Relaxed structures: Mg3Sb2

Hydrostatic pressure was applied to Mg3Sb2. The atoms and the lattice relaxed at each pressure.

Mg3Sb2 (P-3m1), relaxed in LDA (GPAW):
{"group": "P-3m1", "cell": {"a": 4.494, "c": 7.11}, "sites": [["Mg", "1a", 0, 0, 0], ["Mg", "2d", "1/3", "2/3", 0.3675], ["Sb", "2d", "1/3", "2/3", 0.7751]]}

Mg3Sb2 (P-3m1), relaxed in revPBE (SIESTA):
{"group": "P-3m1", "cell": {"a": 4.658, "c": 7.362}, "sites": [["Mg", "1a", 0, 0, 0], ["Mg", "2d", "1/3", "2/3", 0.3679], ["Sb", "2d", "1/3", "2/3", 0.7741]]}

Mg3Sb2 (P-3m1), at 1 GPa, relaxed in LDA (GPAW):
{"group": "P-3m1", "cell": {"a": 4.467, "c": 7.057}, "sites": [["Mg", "1a", 0, 0, 0], ["Mg", "2d", "1/3", "2/3", 0.3677], ["Sb", "2d", "1/3", "2/3", 0.7762]]}

Mg3Sb2 (P-3m1), at 1 GPa, relaxed in revPBE (SIESTA):
{"group": "P-3m1", "cell": {"a": 4.624, "c": 7.287}, "sites": [["Mg", "1a", 0, 0, 0], ["Mg", "2d", "1/3", "2/3", 0.3674], ["Sb", "2d", "1/3", "2/3", 0.7755]]}

Mg3Sb2 (P-3m1), at 2 GPa, relaxed in LDA (GPAW):
{"group": "P-3m1", "cell": {"a": 4.441, "c": 7.009}, "sites": [["Mg", "1a", 0, 0, 0], ["Mg", "2d", "1/3", "2/3", 0.3679], ["Sb", "2d", "1/3", "2/3", 0.7771]]}

Mg3Sb2 (P-3m1), at 2 GPa, relaxed in revPBE (SIESTA):
{"group": "P-3m1", "cell": {"a": 4.591, "c": 7.229}, "sites": [["Mg", "1a", 0, 0, 0], ["Mg", "2d", "1/3", "2/3", 0.3676], ["Sb", "2d", "1/3", "2/3", 0.7766]]}

Mg3Sb2 (P-3m1), at 3 GPa, relaxed in LDA (GPAW):
{"group": "P-3m1", "cell": {"a": 4.417, "c": 6.964}, "sites": [["Mg", "1a", 0, 0, 0], ["Mg", "2d", "1/3", "2/3", 0.3682], ["Sb", "2d", "1/3", "2/3", 0.778]]}

Mg3Sb2 (P-3m1), at 3 GPa, relaxed in revPBE (SIESTA):
{"group": "P-3m1", "cell": {"a": 4.565, "c": 7.167}, "sites": [["Mg", "1a", 0, 0, 0], ["Mg", "2d", "1/3", "2/3", 0.3676], ["Sb", "2d", "1/3", "2/3", 0.7777]]}
